Relaxed structures: C4H4I2

In C4H4I2, every I atom was replaced by Cl or Br. Each began in the structure of C4H4I2, and the atoms and the lattice relaxed within its symmetry.

C4H4I2 (P-1), relaxed in HSE06+D3 (VASP):
{"group": "P-1", "cell": {"a": 4.636, "b": 5.848, "c": 13.082, "alpha": 89.31, "beta": 86.44, "gamma": 82.71}, "sites": [["C", "2i", 0.021, 0.5657, 0.5449], ["C", "2i", 0.06, 0.8923, 0.0227], ["C", "2i", 0.2031, 0.7251, 0.5418], ["C", "2i", 0.2482, 0.8853, 0.0961], ["H", "2i", 0.0092, 0.2648, 0.0053], ["H", "2i", 0.1018, 0.4698, 0.3846], ["H", "2i", 0.3211, 0.0393, 0.1252], ["H", "2i", 0.3305, 0.7658, 0.4733], ["I", "2i", 0.265, 0.925, 0.666], ["I", "2i", 0.4279, 0.5858, 0.1656]]}

C4H4I2 (P-1), relaxed in rVV10 (our DFT code):
{"group": "P-1", "cell": {"a": 4.365, "b": 5.757, "c": 12.994, "alpha": 89.53, "beta": 86.16, "gamma": 82.85}, "sites": [["C", "2i", 0.0169, 0.5682, 0.5456], ["C", "2i", 0.0606, 0.889, 0.0223], ["C", "2i", 0.2043, 0.7369, 0.5433], ["C", "2i", 0.2538, 0.8778, 0.099], ["H", "2i", 0.0109, 0.2697, 0.0092], ["H", "2i", 0.1158, 0.471, 0.3834], ["H", "2i", 0.3302, 0.0322, 0.1322], ["H", "2i", 0.3421, 0.7823, 0.4747], ["I", "2i", 0.2553, 0.9493, 0.671], ["I", "2i", 0.4407, 0.5628, 0.1677]]}

C4H4I2 (P-1), relaxed in r2SCAN+D3(BJ) (our DFT code):
{"group": "P-1", "cell": {"a": 4.399, "b": 5.848, "c": 12.972, "alpha": 89.85, "beta": 86.63, "gamma": 82.47}, "sites": [["C", "2i", 0.0177, 0.5673, 0.5453], ["C", "2i", 0.0593, 0.8909, 0.0221], ["C", "2i", 0.202, 0.732, 0.5424], ["C", "2i", 0.2546, 0.8789, 0.0977], ["H", "2i", 0.0159, 0.2636, 0.0084], ["H", "2i", 0.1105, 0.4696, 0.3839], ["H", "2i", 0.3338, 0.0297, 0.1298], ["H", "2i", 0.3348, 0.7743, 0.4737], ["I", "2i", 0.2564, 0.9397, 0.6683], ["I", "2i", 0.4363, 0.5724, 0.1658]]}

C4H4Cl2 (P-1), relaxed in HSE06+D3 (VASP):
{"group": "P-1", "cell": {"a": 4.221, "b": 5.563, "c": 11.915, "alpha": 89.64, "beta": 88.14, "gamma": 83.38}, "sites": [["C", "2i", 0.0203, 0.5677, 0.5502], ["C", "2i", 0.0595, 0.8819, 0.0209], ["C", "2i", 0.2024, 0.7481, 0.55], ["C", "2i", 0.2527, 0.8552, 0.1074], ["Cl", "2i", 0.2508, 0.9154, 0.6669], ["Cl", "2i", 0.401, 0.58, 0.16], ["H", "2i", 0.0126, 0.2754, 0.0203], ["H", "2i", 0.1018, 0.4806, 0.3728], ["H", "2i", 0.3315, 0.0063, 0.1511], ["H", "2i", 0.3318, 0.8037, 0.4762]]}

C4H4Cl2 (P-1), relaxed in rVV10 (our DFT code):
{"group": "P-1", "cell": {"a": 4.059, "b": 5.447, "c": 11.77, "alpha": 89.56, "beta": 88.12, "gamma": 83.19}, "sites": [["C", "2i", 0.0207, 0.5692, 0.551], ["C", "2i", 0.0621, 0.8788, 0.0212], ["C", "2i", 0.2075, 0.7572, 0.5502], ["C", "2i", 0.259, 0.8511, 0.1111], ["Cl", "2i", 0.2552, 0.9309, 0.671], ["Cl", "2i", 0.4171, 0.5641, 0.1649], ["H", "2i", 0.0075, 0.2826, 0.0225], ["H", "2i", 0.1034, 0.4824, 0.3702], ["H", "2i", 0.336, 0.0049, 0.1577], ["H", "2i", 0.3405, 0.8177, 0.4753]]}

C4H4Cl2 (P-1), relaxed in r2SCAN+D3(BJ) (our DFT code):
{"group": "P-1", "cell": {"a": 4.042, "b": 5.46, "c": 11.939, "alpha": 90.04, "beta": 91.49, "gamma": 97.32}, "sites": [["C", "2i", 0.0191, 0.4312, 0.4496], ["C", "2i", 0.0605, 0.1196, 0.978], ["C", "2i", 0.2029, 0.2443, 0.4492], ["C", "2i", 0.263, 0.1435, 0.891], ["Cl", "2i", 0.2485, 0.0725, 0.3307], ["Cl", "2i", 0.417, 0.4249, 0.8354], ["H", "2i", 0.0165, 0.719, 0.9823], ["H", "2i", 0.1046, 0.5176, 0.6269], ["H", "2i", 0.3347, 0.1848, 0.5223], ["H", "2i", 0.3469, 0.9888, 0.8484]]}

C4H4Br2 (P-1), relaxed in HSE06+D3 (VASP):
{"group": "P-1", "cell": {"a": 4.367, "b": 5.66, "c": 12.452, "alpha": 89.55, "beta": 87.44, "gamma": 83.31}, "sites": [["Br", "2i", 0.2535, 0.9232, 0.6678], ["Br", "2i", 0.4113, 0.5795, 0.1631], ["C", "2i", 0.0198, 0.5674, 0.5478], ["C", "2i", 0.0592, 0.8859, 0.0219], ["C", "2i", 0.2022, 0.7403, 0.5464], ["C", "2i", 0.2496, 0.8691, 0.1028], ["H", "2i", 0.0118, 0.2724, 0.0135], ["H", "2i", 0.1037, 0.4761, 0.3786], ["H", "2i", 0.3274, 0.0214, 0.1407], ["H", "2i", 0.3328, 0.7921, 0.476]]}

C4H4Br2 (P-1), relaxed in rVV10 (our DFT code):
{"group": "P-1", "cell": {"a": 4.14, "b": 5.521, "c": 12.407, "alpha": 89.67, "beta": 87.37, "gamma": 83.03}, "sites": [["Br", "2i", 0.2521, 0.9426, 0.6727], ["Br", "2i", 0.4263, 0.5615, 0.1685], ["C", "2i", 0.0187, 0.5689, 0.5485], ["C", "2i", 0.0606, 0.8825, 0.0225], ["C", "2i", 0.2048, 0.7519, 0.5476], ["C", "2i", 0.256, 0.8649, 0.1063], ["H", "2i", 0.0115, 0.2805, 0.0145], ["H", "2i", 0.1086, 0.4807, 0.3771], ["H", "2i", 0.3353, 0.0209, 0.1462], ["H", "2i", 0.3403, 0.8106, 0.4769]]}

C4H4Br2 (P-1), relaxed in r2SCAN+D3(BJ) (our DFT code):
{"group": "P-1", "cell": {"a": 4.143, "b": 5.574, "c": 12.467, "alpha": 90.05, "beta": 92.18, "gamma": 97.35}, "sites": [["Br", "2i", 0.247, 0.0637, 0.3292], ["Br", "2i", 0.4248, 0.4291, 0.8337], ["C", "2i", 0.0177, 0.4316, 0.4519], ["C", "2i", 0.0591, 0.1157, 0.9775], ["C", "2i", 0.2006, 0.2511, 0.4523], ["C", "2i", 0.2593, 0.1328, 0.8957], ["H", "2i", 0.019, 0.724, 0.9877], ["H", "2i", 0.1082, 0.5205, 0.6213], ["H", "2i", 0.3338, 0.1945, 0.5221], ["H", "2i", 0.3442, 0.979, 0.858]]}

C4H4Br2 (P-1), held on the lattice of C4H4I2, relaxed in HSE06+D3 (VASP):
{"group": "P-1", "cell": {"a": 4.63, "b": 5.848, "c": 13.087, "alpha": 89.23, "beta": 86.42, "gamma": 82.74}, "sites": [["Br", "2i", 0.2564, 0.8986, 0.6582], ["Br", "2i", 0.3912, 0.6032, 0.1592], ["C", "2i", 0.0228, 0.5632, 0.5454], ["C", "2i", 0.0586, 0.8912, 0.0221], ["C", "2i", 0.1959, 0.7288, 0.5425], ["C", "2i", 0.2333, 0.8806, 0.0996], ["H", "2i", 0.0003, 0.2655, 0.0099], ["H", "2i", 0.089, 0.4807, 0.3831], ["H", "2i", 0.2993, 0.0307, 0.1346], ["H", "2i", 0.3144, 0.7814, 0.4741]]}

C4H4Br2 (P-1), held on the lattice of C4H4I2, relaxed in rVV10 (our DFT code):
{"group": "P-1", "cell": {"a": 4.366, "b": 5.756, "c": 12.994, "alpha": 89.54, "beta": 86.17, "gamma": 82.86}, "sites": [["Br", "2i", 0.2627, 0.9117, 0.6647], ["Br", "2i", 0.4019, 0.5962, 0.1674], ["C", "2i", 0.024, 0.563, 0.5464], ["C", "2i", 0.0613, 0.8898, 0.0229], ["C", "2i", 0.1986, 0.7398, 0.5441], ["C", "2i", 0.2336, 0.8821, 0.1051], ["H", "2i", 0.0097, 0.7282, 0.9881], ["H", "2i", 0.086, 0.4904, 0.3807], ["H", "2i", 0.2934, 0.0358, 0.1436], ["H", "2i", 0.3169, 0.803, 0.475]]}

C4H4Br2 (P-1), held on the lattice of C4H4I2, relaxed in r2SCAN+D3(BJ) (our DFT code):
{"group": "P-1", "cell": {"a": 4.406, "b": 5.861, "c": 12.943, "alpha": 89.91, "beta": 86.68, "gamma": 82.37}, "sites": [["Br", "2i", 0.2497, 0.9066, 0.6632], ["Br", "2i", 0.4019, 0.6005, 0.1625], ["C", "2i", 0.0209, 0.5636, 0.5462], ["C", "2i", 0.0581, 0.8913, 0.0226], ["C", "2i", 0.1932, 0.7349, 0.5442], ["C", "2i", 0.2426, 0.8799, 0.1013], ["H", "2i", 0.0087, 0.2643, 0.0095], ["H", "2i", 0.0916, 0.4841, 0.3816], ["H", "2i", 0.3129, 0.7918, 0.4755], ["H", "2i", 0.317, 0.0283, 0.1368]]}
